Relaxed structures: CaGeO3

In CaGeO3, one Ca atom in 8 was replaced by Cu or Y. All runs used one cell of 40 atoms, in which the atoms and the lattice relaxed.

CaGeO3 (Pnma), relaxed in r2SCANh:
{"group": "Pnma", "cell": {"a": 5.265, "b": 7.425, "c": 5.245}, "sites": [["Ca", "4c", 0.0332, 0.75, 0.4935], ["Ge", "4a", 0, 0, 0], ["O", "4c", 0.0109, 0.25, 0.0656], ["O", "8d", 0.2155, 0.0341, 0.7148]]}

Cu substituting for Ca in CaGeO3 (Pnma), 1 in 8, spin-polarized, relaxed in r2SCAN:
40
Lattice="-5.3039 0 5.2593 5.2616 0 5.2165 0.0211 7.4194 -5.2379" pbc="T T T"
Ca -0.199 5.546 -2.57
O 1.127 3.985 -1.523
O 1.148 7.099 -1.509
O -1.512 3.931 -1.077
O -1.514 7.144 -1.098
O 3.771 7.198 -1.098
O -0.011 1.855 -0.38
Ca 2.45 5.566 -0.053
Ge 0.04 3.681 0.014
Ca -2.833 5.563 -0.031
Ge 0.004 7.414 -0.022
O 0.028 5.543 0.373
O 1.579 3.526 1.05
O -1.048 0.414 1.6
O -1.048 3.295 1.6
O 2.744 5.593 2.241
O -2.539 5.536 2.262
Ge 2.595 0.022 2.601
Cu -0.206 1.855 2.643
Ge 2.595 3.688 2.601
Ge -2.668 0.011 2.658
Ge -2.668 3.699 2.658
Ca -0.22 5.583 2.668
O 2.546 1.855 2.926
O -2.777 1.855 3.033
O 1.127 4.03 3.729
O 1.105 7.144 3.715
O -1.535 3.985 4.139
O -0.063 1.855 4.729
Ca 2.811 1.855 5.21
Ge -0.017 3.715 5.216
Ge -5.264 0.029 5.273
Ca -2.463 1.855 5.329
O 0.007 5.587 5.611
O -3.724 0.184 6.309
O 1.516 0.273 6.325
O 1.516 3.437 6.325
O -1.129 0.279 6.738
O -1.129 3.431 6.738
Ca 0.151 1.855 7.827

Cu substituting for Ca in CaGeO3 (Pnma), 1 in 8, spin-polarized, relaxed in PBEsol:
40
Lattice="-5.3256 0 5.2637 5.2783 0 5.216 0.0236 7.4234 -5.2399" pbc="T T T"
Ca -0.228 5.544 -2.56
O 1.118 4.002 -1.538
O 1.142 7.075 -1.522
O -1.528 3.96 -1.063
O -1.527 7.122 -1.087
O 3.773 7.175 -1.087
O -0.042 1.856 -0.412
Ca 2.434 5.568 -0.059
Ge 0.043 3.68 0.014
Ca -2.868 5.567 -0.035
Ge 0.006 7.417 -0.022
O 0.052 5.545 0.404
O 1.607 3.508 1.024
O -1.044 0.426 1.609
O -1.044 3.286 1.609
O -2.541 5.539 2.236
O 2.761 5.597 2.212
Ge 2.598 0.025 2.6
Ge 2.598 3.687 2.6
Ge -2.68 0.01 2.661
Cu -0.21 1.856 2.656
Ge -2.68 3.702 2.661
Ca -0.252 5.592 2.68
O 2.544 1.856 2.96
O -2.799 1.856 3.064
O 1.119 4.06 3.718
O 1.094 7.133 3.701
O -1.551 4.013 4.153
O -0.079 1.856 4.708
Ca 2.849 1.856 5.219
Ge -0.017 3.718 5.218
Ge -5.282 0.031 5.278
Ca -2.438 1.856 5.337
O 0.029 5.59 5.644
O -3.718 0.204 6.288
O 1.531 0.297 6.313
O 1.531 3.415 6.313
O -1.124 0.296 6.754
O -1.124 3.416 6.754
Ca 0.173 1.856 7.818

Cu substituting for Ca in CaGeO3 (Pnma), 1 in 8, spin-polarized, relaxed in r2SCAN+D3(BJ)-ATM:
40
Lattice="-5.2892 0 5.2469 5.2485 0 5.2057 0.0204 7.4039 -5.2263" pbc="T T T"
Ca -0.198 5.535 -2.565
O 1.122 3.978 -1.52
O 1.141 7.086 -1.508
O -1.511 3.921 -1.074
O -1.512 7.129 -1.094
O 3.758 7.185 -1.094
O -0.011 1.851 -0.38
Ca 2.442 5.555 -0.053
Ge 0.039 3.674 0.014
Ca -2.827 5.551 -0.032
Ge 0.003 7.401 -0.022
O 0.025 5.532 0.372
O 1.576 3.52 1.046
O -1.041 0.413 1.599
O -1.041 3.289 1.599
O 2.737 5.581 2.236
O -2.532 5.525 2.257
Ge 2.589 0.021 2.595
Cu -0.18 1.851 2.632
Ge 2.589 3.681 2.595
Ge -2.657 0.012 2.651
Ge -2.657 3.69 2.651
Ca -0.219 5.571 2.662
O 2.524 1.851 2.919
O -2.769 1.851 3.026
O 1.121 4.02 3.719
O 1.102 7.128 3.706
O -1.533 3.976 4.133
O -0.061 1.851 4.722
Ca 2.805 1.851 5.199
Ge -0.017 3.705 5.205
Ge -5.25 0.028 5.261
Ca -2.457 1.851 5.316
O 0.005 5.574 5.599
O -3.714 0.182 6.293
O 1.514 0.271 6.311
O 1.514 3.431 6.311
O -1.125 0.28 6.726
O -1.125 3.421 6.726
Ca 0.155 1.851 7.809

Cu substituting for Ca in CaGeO3 (Pnma), 1 in 8, spin-polarized, relaxed in HSE06:
40
Lattice="-5.2988 0 5.2494 5.2592 0 5.2095 0.0198 7.4154 -5.2294" pbc="T T T"
Ca -0.196 5.542 -2.565
O 1.128 3.979 -1.518
O 1.152 7.091 -1.501
O -1.508 3.926 -1.078
O -1.509 7.143 -1.102
O 3.771 7.197 -1.098
O -0.013 1.854 -0.373
Ca 2.451 5.56 -0.053
Ge 0.038 3.68 0.017
Ca -2.828 5.563 -0.033
Ge 0.006 7.408 -0.022
O 0.03 5.539 0.37
O 1.576 3.526 1.052
O -1.049 0.41 1.596
O -1.049 3.298 1.596
O 2.747 5.588 2.24
O -2.532 5.535 2.26
Ge -2.665 0.007 2.649
Ge 2.594 0.021 2.599
Cu -0.242 1.854 2.642
Ge -2.665 3.701 2.649
Ge 2.594 3.687 2.599
Ca -0.216 5.581 2.665
O 2.547 1.854 2.919
O -2.766 1.854 3.022
O 1.132 4.032 3.729
O 1.108 7.144 3.711
O -1.529 3.98 4.128
O -0.064 1.854 4.716
Ca 2.808 1.854 5.201
Ge -0.014 3.715 5.207
Ge -5.261 0.028 5.266
Ca -2.465 1.854 5.322
O 0.011 5.584 5.6
O -3.723 0.182 6.302
O 1.514 0.272 6.317
O 1.514 3.436 6.317
O -1.126 0.279 6.722
O -1.126 3.429 6.722
Ca 0.151 1.854 7.818

Cu substituting for Ca in CaGeO3 (Pnma), 1 in 8, spin-polarized, relaxed in r2SCANh:
40
Lattice="-5.2803 0 5.2393 5.2418 0 5.2004 0.0192 7.3978 -5.2198" pbc="T T T"
Ca -0.19 5.531 -2.563
O 1.125 3.968 -1.513
O 1.146 7.084 -1.499
O -1.503 3.91 -1.078
O -1.505 7.132 -1.099
O 3.758 7.187 -1.098
O -0.003 1.849 -0.368
Ca 2.446 5.549 -0.051
Ge 0.038 3.671 0.015
Ca -2.815 5.547 -0.032
Ge 0.004 7.393 -0.022
O 0.02 5.527 0.362
O 1.567 3.524 1.054
O -1.043 0.41 1.594
O -1.044 3.289 1.594
O 2.733 5.576 2.243
O -2.528 5.521 2.262
Ge -2.654 0.011 2.646
Ge 2.587 0.02 2.593
Cu -0.206 1.849 2.63
Ge -2.654 3.688 2.646
Ge 2.587 3.679 2.593
Ca -0.209 5.565 2.657
O 2.532 1.849 2.906
O -2.759 1.849 3.012
O 1.127 4.012 3.721
O 1.106 7.129 3.707
O -1.525 3.965 4.121
O -0.058 1.849 4.716
Ca 2.794 1.849 5.191
Ge -0.015 3.703 5.198
Ge -5.242 0.027 5.255
Ca -2.463 1.849 5.309
O 0.001 5.57 5.582
O -3.713 0.175 6.293
O 1.508 0.264 6.308
O 1.508 3.435 6.308
O -1.125 0.275 6.71
O -1.125 3.424 6.71
Ca 0.147 1.849 7.804

Y substituting for Ca in CaGeO3 (Pnma), 1 in 8, relaxed in r2SCAN:
40
Lattice="-5.3461 0 5.2931 5.3348 0 5.2817 0.0057 7.4945 -5.2874" pbc="T T T"
Ca -0.194 5.625 -2.602
O 1.147 4.019 -1.513
O 1.119 7.262 -1.543
O -1.536 4.019 -1.117
O -1.529 7.216 -1.121
O 3.805 7.223 -1.123
O -0.084 1.874 -0.365
Ca 2.464 5.624 -0.051
Ge -0.002 3.75 -0.02
Ca -2.876 5.618 -0.045
Ge -0.005 7.478 0.01
O 0.08 5.611 0.37
O 1.49 3.419 1.162
O -1.122 0.299 1.541
O -1.122 3.449 1.541
O -2.599 5.623 2.268
O 2.741 5.618 2.262
Y 0.233 1.874 2.589
Ge 2.692 3.761 2.641
Ge -2.648 7.481 2.646
Ge 2.661 7.49 2.647
Ge -2.679 3.752 2.652
Ca -0.2 5.617 2.686
O -2.71 1.874 3.014
O 2.549 1.874 3.011
O 1.114 3.979 3.744
O 1.141 7.222 3.774
O -1.535 4.026 4.167
O -0.071 1.874 4.866
Ca -2.465 1.874 5.328
Ca 2.859 1.874 5.33
Ge -0.011 3.764 5.297
Ge -0.007 7.491 5.267
O 0.074 5.631 5.657
O 1.522 0.273 6.411
O 1.522 3.474 6.411
O -3.856 0.328 6.455
O -1.149 0.289 6.804
O -1.149 3.458 6.804
Ca 0.221 1.874 7.892

Y substituting for Ca in CaGeO3 (Pnma), 1 in 8, relaxed in PBEsol:
40
Lattice="-5.3625 0 5.2889 5.3504 0 5.2768 0.006 7.4965 -5.2828" pbc="T T T"
Ca -0.221 5.63 -2.592
O 1.106 7.252 -1.56
O 1.137 4.047 -1.527
O -1.554 4.043 -1.101
O -1.55 7.195 -1.102
O 3.802 7.202 -1.107
O -0.099 1.874 -0.398
Ca -2.911 5.615 -0.053
Ca 2.446 5.629 -0.059
Ge -0.002 3.751 -0.02
Ge -0.006 7.48 0.01
O 0.098 5.612 0.399
O 1.505 3.393 1.15
O -1.112 0.321 1.554
O -1.112 3.428 1.554
O -2.59 5.625 2.235
O 2.766 5.62 2.229
Y 0.262 1.874 2.581
Ge 2.702 3.762 2.638
Ge -2.654 7.482 2.644
Ge 2.669 7.492 2.645
Ge -2.687 3.752 2.651
Ca -0.227 5.614 2.691
O -2.738 1.874 3.042
O 2.546 1.874 3.036
O 1.1 3.993 3.722
O 1.131 7.198 3.756
O -1.556 4.049 4.18
O -0.085 1.874 4.835
Ca -2.447 1.874 5.333
Ca 2.893 1.874 5.333
Ge -0.012 3.764 5.293
Ge -0.008 7.494 5.263
O 0.092 5.633 5.682
O 1.54 0.294 6.39
O -3.857 0.356 6.439
O 1.54 3.454 6.39
O -1.139 0.312 6.813
O -1.139 3.436 6.813
Ca 0.248 1.874 7.875

Y substituting for Ca in CaGeO3 (Pnma), 1 in 8, relaxed in r2SCAN+D3(BJ)-ATM:
40
Lattice="-5.3331 0 5.2817 5.3221 0 5.2706 0.0055 7.4796 -5.2762" pbc="T T T"
Ca -0.193 5.614 -2.596
O 1.143 4.012 -1.511
O 1.116 7.248 -1.54
O -1.534 4.012 -1.114
O -1.527 7.202 -1.118
O 3.794 7.207 -1.119
O -0.081 1.87 -0.366
Ca 2.459 5.612 -0.05
Ge -0.002 3.743 -0.02
Ca -2.869 5.607 -0.045
Ge -0.005 7.463 0.011
O 0.078 5.6 0.37
O 1.489 3.413 1.158
O -1.118 0.298 1.538
O -1.118 3.442 1.538
O -2.595 5.612 2.262
O 2.733 5.607 2.257
Y 0.231 1.87 2.586
Ge -2.673 3.745 2.646
Ge 2.686 3.754 2.635
Ge -2.642 7.466 2.641
Ge 2.654 7.474 2.641
Ca -0.199 5.605 2.68
O -2.701 1.87 3.007
O 2.547 1.87 3.005
O 1.11 3.971 3.736
O 1.137 7.208 3.765
O -1.532 4.017 4.158
O -0.068 1.87 4.859
Ca -2.46 1.87 5.316
Ca 2.852 1.87 5.318
Ge -0.01 3.757 5.287
Ge -0.008 7.477 5.256
O 0.073 5.62 5.646
O -3.845 0.327 6.44
O 1.52 0.272 6.397
O 1.52 3.468 6.397
O -1.145 0.288 6.791
O -1.145 3.451 6.791
Ca 0.22 1.87 7.873
